Crystal record: MgScPtSi (P63mc)

The starting structure is that of Mg2PtSi (P6_3/mmc), with half of the Mg replaced by Sc in one ordered arrangement.

We optimised the atoms and lattice with plane-wave PBEsol in Quantum ESPRESSO, keeping the symmetry. For comparison we relaxed it with the machine-learned potential MACE-MPA-0.

Computing times, on virtual CPUs of a shared server
Method | k-points | One run
PBEsol (Quantum ESPRESSO) | 9×9×4 | 2 min on 8 CPUs
MACE-MPA-0 | n/a | under 1 s on 1 CPU
One run is the wall time to compute the 8-atom cell from scratch, at fixed geometry with those k-points, plus any analysis of its bands, orbitals and charges, which differs between methods.

The density of states is a broadened average over interpolated bands, and can be 20% or more from the value at the Fermi level itself.

The crystal is hexagonal (P63mc). Its primitive cell in extended XYZ format, in Å:
8
Lattice="4.3048 0 0 -2.1524 3.7281 0 0 0 8.6154" pbc="T T T"
Mg 0 2.485 5.036
Mg 2.152 1.243 0.728
Si 0 0 6.495
Si 0 0 2.187
Sc 2.152 1.243 3.547
Sc 0 2.485 7.854
Pt 2.152 1.243 6.461
Pt 0 2.485 2.153

At 0 K, PBEsol in the program VASP finds no imaginary vibration at the zone centre, though MACE-MPA-0 finds it unstable, with imaginary vibration in a supercell of 32 atoms (down to 32i cm⁻¹).

Property | PBEsol | MACE-MPA-0
Formation energy (eV/atom) | −0.767 | −0.763
Volume per atom (Å³) | 17.28 | 17.46
Bulk modulus (GPa) | n/a | 123
Density of states at E_F (states/eV per atom) | 0.29 | n/a
Highest phonon at Γ (cm⁻¹) | n/a | 332

It has no band gap in PBEsol.